Computed properties of SnMoSe4 (P21/m)

The starting structure is that of MoTe2 (P2_1/m), with half of the Mo replaced by Sn and Te replaced by Se in one ordered arrangement.

Structure relaxed by PBE+D3(BJ) in the program GPAW.

Computing times, on virtual CPUs of a shared server
Method | k-points | One run
PBE+D3(BJ) (GPAW) | 5×8×3 | 3.2 min on 6 CPUs
One run is the wall time to compute the 12-atom cell from scratch, at fixed geometry with those k-points, plus any analysis of its bands, orbitals and charges, which differs between methods.

A machine-learned potential finds that this structure, once disturbed, distorts and gains at least 8 meV per atom. The density of states is a broadened average over interpolated bands, and can be 20% or more from the value at the Fermi level itself.

The crystal is monoclinic (P21/m). Its primitive cell in extended XYZ format, in Å:
12
Lattice="0 6.2842 0.0055 3.5772 0 0 0 -1.9972 -12.013" pbc="T T T"
Se 2.683 0.626 -10.755
Se 0.894 3.661 -1.253
Se 0.894 3.703 -10.261
Se 2.683 0.584 -1.746
Se 0.894 1.585 -7.665
Se 2.683 2.702 -4.342
Se 2.683 4.822 -7.681
Se 0.894 -0.535 -4.326
Mo 2.683 3.102 -11.955
Mo 0.894 1.185 -0.052
Sn 0.894 3.709 -6.057
Sn 2.683 0.578 -5.95

Formation energy (eV/atom): PBE+D3(BJ) gives −0.355
Volume per atom (Å³): PBE+D3(BJ) gives 22.50
Density of states within 0.4 eV of E_F (states/eV per atom): PBE+D3(BJ) gives 0.36

It has no band gap in PBE+D3(BJ), and the states at the Fermi level are mainly Mo d and Se p.